Relaxed structures: CsHgSb

In CsHgSb, one Sb atom in 8 was replaced by Ge or Te. All runs used one cell of 24 atoms, in which the atoms and the lattice relaxed.

CsHgSb (P63/mmc), relaxed in revTPSS (VASP):
{"group": "P6_3/mmc", "cell": {"a": 4.89, "c": 11.752}, "sites": [["Cs", "2a", 0, 0, 0], ["Hg", "2c", "1/3", "2/3", 0.25], ["Sb", "2d", "1/3", "2/3", 0.75]]}

CsHgSb (P63/mmc), relaxed in WC (SIESTA):
{"group": "P6_3/mmc", "cell": {"a": 4.872, "c": 11.284}, "sites": [["Cs", "2a", 0, 0, 0], ["Hg", "2d", "1/3", "2/3", 0.75], ["Sb", "2c", "1/3", "2/3", 0.25]]}

Ge substituting for Sb in CsHgSb (P63/mmc), 1 in 8, spin-polarized, relaxed in PBEsol (Quantum ESPRESSO):
{"group": "P-6m2", "cell": {"a": 9.626, "c": 11.593}, "sites": [["Cs", "2i", "2/3", "1/3", 0.2559], ["Cs", "6n", 0.1667, 0.3334, 0.2545], ["Ge", "1b", 0, 0, 0.5], ["Hg", "1a", 0, 0, 0], ["Hg", "1d", "1/3", "2/3", 0.5], ["Hg", "3j", 0.5001, 0.0002, 0], ["Hg", "3k", 0.3143, 0.1572, 0.5], ["Sb", "1c", "1/3", "2/3", 0], ["Sb", "3j", 0.3333, 0.1667, 0], ["Sb", "3k", 0.502, 0.0039, 0.5]]}

Ge substituting for Sb in CsHgSb (P63/mmc), 1 in 8, spin-polarized, relaxed in revTPSS (VASP):
{"group": "P-6m2", "cell": {"a": 9.688, "c": 11.859}, "sites": [["Cs", "2i", "2/3", "1/3", 0.2555], ["Cs", "6n", 0.1662, 0.3324, 0.2529], ["Ge", "1b", 0, 0, 0.5], ["Hg", "1a", 0, 0, 0], ["Hg", "1d", "1/3", "2/3", 0.5], ["Hg", "3j", 0.5001, 0.0001, 0], ["Hg", "3k", 0.3134, 0.1567, 0.5], ["Sb", "1c", "1/3", "2/3", 0], ["Sb", "3j", 0.3335, 0.1668, 0], ["Sb", "3k", 0.5015, 0.0031, 0.5]]}

Ge substituting for Sb in CsHgSb (P63/mmc), 1 in 8, spin-polarized, relaxed in WC (SIESTA):
{"group": "P-6m2", "cell": {"a": 9.701, "c": 11.221}, "sites": [["Cs", "2i", "2/3", "1/3", 0.2511], ["Cs", "6n", 0.1667, 0.3334, 0.252], ["Ge", "1b", 0, 0, 0.5], ["Hg", "1a", 0, 0, 0], ["Hg", "1d", "1/3", "2/3", 0.5], ["Hg", "3j", 0.5001, 0.0002, 0], ["Hg", "3k", 0.3172, 0.1586, 0.5], ["Sb", "1c", "1/3", "2/3", 0], ["Sb", "3j", 0.3331, 0.1665, 0], ["Sb", "3k", 0.502, 0.0039, 0.5]]}

Te substituting for Sb in CsHgSb (P63/mmc), 1 in 8, spin-polarized, relaxed in PBEsol (Quantum ESPRESSO):
{"group": "P-6m2", "cell": {"a": 9.792, "c": 11.389}, "sites": [["Cs", "2i", "2/3", "1/3", 0.2443], ["Cs", "6n", 0.1658, 0.3317, 0.2487], ["Hg", "1a", 0, 0, 0], ["Hg", "1d", "1/3", "2/3", 0.5], ["Hg", "3j", 0.0006, 0.5003, 0], ["Hg", "3k", 0.3508, 0.1754, 0.5], ["Sb", "1c", "1/3", "2/3", 0], ["Sb", "3j", 0.3331, 0.1665, 0], ["Sb", "3k", 0.005, 0.5025, 0.5], ["Te", "1b", 0, 0, 0.5]]}

Te substituting for Sb in CsHgSb (P63/mmc), 1 in 8, spin-polarized, relaxed in revTPSS (VASP):
{"group": "P-6m2", "cell": {"a": 9.89, "c": 11.584}, "sites": [["Cs", "2i", "2/3", "1/3", 0.2436], ["Cs", "6n", 0.1657, 0.3313, 0.2488], ["Hg", "1a", 0, 0, 0], ["Hg", "1d", "1/3", "2/3", 0.5], ["Hg", "3j", 0.0007, 0.5004, 0], ["Hg", "3k", 0.3535, 0.1768, 0.5], ["Sb", "1c", "1/3", "2/3", 0], ["Sb", "3j", 0.333, 0.1665, 0], ["Sb", "3k", 0.0056, 0.5028, 0.5], ["Te", "1b", 0, 0, 0.5]]}

Te substituting for Sb in CsHgSb (P63/mmc), 1 in 8, spin-polarized, relaxed in WC (SIESTA):
{"group": "P-6m2", "cell": {"a": 9.835, "c": 11.106}, "sites": [["Cs", "2i", "2/3", "1/3", 0.2459], ["Cs", "6n", 0.1666, 0.3332, 0.2481], ["Hg", "1a", 0, 0, 0], ["Hg", "1d", "1/3", "2/3", 0.5], ["Hg", "3j", 0.0003, 0.5001, 0], ["Hg", "3k", 0.3476, 0.1738, 0.5], ["Sb", "1c", "1/3", "2/3", 0], ["Sb", "3j", 0.3331, 0.1666, 0], ["Sb", "3k", 0.0042, 0.5021, 0.5], ["Te", "1b", 0, 0, 0.5]]}
